Relaxed structures: LaSnO

In LaSnO, a fraction x of the Sn atoms was replaced by Pb. Every composition used one cell of 12 atoms with 4 of these sites, and the atoms and the lattice relaxed.

LaSnO (P4/nmm), relaxed in BEEF-vdW (VASP):
{"group": "P4/nmm", "origin": 2, "cell": {"a": 4.141, "c": 8.408}, "sites": [["La", "2c", 0.25, 0.25, 0.8575], ["O", "2a", 0.25, 0.75, 0], ["Sn", "2c", 0.25, 0.25, 0.4257]]}

La4Sn3PbO4 (I4mm), relaxed in BEEF-vdW (VASP):
{"group": "I4mm", "cell": {"a": 5.884, "c": 16.838}, "sites": [["La", "2a", 0, 0, 0.3212], ["La", "2a", 0, 0, 0.8207], ["La", "4b", 0, 0.5, 0.1796], ["O", "8c", 0.2498, 0.2498, 0.2499], ["Pb", "2a", 0, 0, 0.0395], ["Sn", "2a", 0, 0, 0.5369], ["Sn", "4b", 0, 0.5, 0.4615]]}

La2SnPbO2 (P4mm), relaxed in BEEF-vdW (VASP):
{"group": "P4mm", "cell": {"a": 4.178, "c": 8.436}, "sites": [["La", "1a", 0, 0, 0.8611], ["La", "1b", 0.5, 0.5, 0.1414], ["O", "2c", 0, 0.5, 0.9995], ["Pb", "1b", 0.5, 0.5, 0.5782], ["Sn", "1a", 0, 0, 0.4202]]}

La4SnPb3O4 (I4mm), relaxed in BEEF-vdW (VASP):
{"group": "I4mm", "cell": {"a": 5.935, "c": 16.894}, "sites": [["La", "2a", 0, 0, 0.1806], ["La", "2a", 0, 0, 0.6813], ["La", "4b", 0, 0.5, 0.3198], ["O", "8c", 0.2497, 0.2497, 0.2499], ["Pb", "2a", 0, 0, 0.4582], ["Pb", "4b", 0, 0.5, 0.0402], ["Sn", "2a", 0, 0, 0.9603]]}

LaPbO (P4/nmm), relaxed in BEEF-vdW (VASP):
{"group": "P4/nmm", "origin": 2, "cell": {"a": 4.214, "c": 8.467}, "sites": [["La", "2c", 0.25, 0.25, 0.8625], ["O", "2a", 0.25, 0.75, 0], ["Pb", "2c", 0.25, 0.25, 0.4171]]}
